Relaxed structures: LiAlS2

In LiAlS2, a fraction x of the S atoms was replaced by Se. Every composition used one cell of 8 atoms with 4 of these sites, and the atoms and the lattice relaxed.

LiAlS2 (I-42d), relaxed in BEEF-vdW (VASP):
{"group": "I-42d", "cell": {"a": 5.561, "c": 10.327}, "sites": [["Al", "4b", 0, 0, 0.5], ["Li", "4a", 0, 0, 0], ["S", "8d", 0.2256, 0.75, 0.625]]}

Li2Al2SeS3 (C2), relaxed in PBEsol (GPAW):
{"group": "C2", "cell": {"a": 11.66, "b": 5.621, "c": 5.693, "beta": 118.42}, "sites": [["Al", "4c", 0.1269, 0.6177, 0.8824], ["Li", "4c", 0.1325, 0.1351, 0.3712], ["S", "2a", 0, 0.3963, 0], ["S", "4c", 0.2499, 0.37, 0.7796], ["Se", "2b", 0, 0.8581, 0.5]]}

Li2Al2SeS3 (C2), relaxed in BEEF-vdW (VASP):
{"group": "C2", "cell": {"a": 11.833, "b": 5.616, "c": 5.676, "beta": 117.86}, "sites": [["Al", "4c", 0.1273, 0.6169, 0.8833], ["Li", "4c", 0.1316, 0.136, 0.3698], ["S", "2a", 0, 0.3953, 0], ["S", "4c", 0.25, 0.87, 0.2217], ["Se", "2b", 0, 0.8588, 0.5]]}

Li2Al2Se3S (C2), relaxed in HSE06 (VASP):
{"group": "C2", "cell": {"a": 12.005, "b": 5.818, "c": 5.76, "beta": 117.89}, "sites": [["Al", "4c", 0.1226, 0.3678, 0.3789], ["Li", "4c", 0.1192, 0.8848, 0.8589], ["S", "2b", 0, 0.1555, 0.5], ["Se", "2a", 0, 0.5977, 0], ["Se", "4c", 0.25, 0.1209, 0.2697]]}

Li2Al2Se3S (C2), relaxed in PBEsol (GPAW):
{"group": "C2", "cell": {"a": 11.946, "b": 5.838, "c": 5.769, "beta": 118.11}, "sites": [["Al", "4c", 0.1231, 0.3678, 0.3788], ["Li", "4c", 0.1178, 0.8848, 0.8563], ["S", "2b", 0, 0.1545, 0.5], ["Se", "2a", 0, 0.5996, 0], ["Se", "4c", 0.2498, 0.1203, 0.2667]]}

Li2Al2Se3S (C2), relaxed in BEEF-vdW (VASP):
{"group": "C2", "cell": {"a": 12.158, "b": 5.836, "c": 5.781, "beta": 117.68}, "sites": [["Al", "4c", 0.1226, 0.3672, 0.3793], ["Li", "4c", 0.1187, 0.8849, 0.8576], ["S", "2b", 0, 0.1527, 0.5], ["Se", "2a", 0, 0.6012, 0], ["Se", "4c", 0.2499, 0.1209, 0.2659]]}

LiAlSe2 (I-42d), relaxed in BEEF-vdW (VASP):
{"group": "I-42d", "cell": {"a": 5.889, "c": 10.93}, "sites": [["Al", "4b", 0, 0, 0.5], ["Li", "4a", 0, 0, 0], ["Se", "8d", 0.2304, 0.75, 0.625]]}
